Relaxed structures: Te

In pure Te, one Te atom in 27 was replaced by Sb or I. All runs used one cell of 27 atoms, in which the atoms and the lattice relaxed.

Sb substituting for Te in Te (P3121), 1 in 27, relaxed in PBE+D3(BJ) (VASP) (doubtful: the k-mesh, or the interpolation on it, may be too coarse):
27
Lattice="6.5338 -3.762 5.7607 0 -7.7877 -5.9338 6.5338 3.762 -5.7607" pbc="T T T"
Sb 7.876 -3.996 -9.755
Te 5.972 -2.876 -7.863
Te 5.939 -5.024 -5.881
Te 10.268 -5.037 -5.876
Te 1.562 -5.171 -5.764
Te 8.073 -1.203 -5.821
Te 5.972 2.671 -5.713
Te 5.642 -7.758 -3.994
Te 9.92 -7.758 -3.994
Te 3.375 -3.919 -3.909
Te 7.758 -3.91 -3.936
Te 12.06 -3.912 -3.917
Te 5.527 -0.055 -3.899
Te 9.909 -0.048 -3.906
Te 8.092 -6.66 -2.073
Te 3.785 -6.62 -2.069
Te 8.096 1.204 -2.051
Te 1.539 -2.764 -1.995
Te 5.933 -2.775 -1.999
Te 10.204 -2.795 -2.002
Te 3.734 1.07 -1.94
Te 5.933 -4.954 -0.056
Te 10.204 -4.934 -0.053
Te 3.785 -1.109 0.014
Te 8.092 -1.069 0.018
Te 7.758 -3.82 1.882
Te 5.939 -2.705 3.827
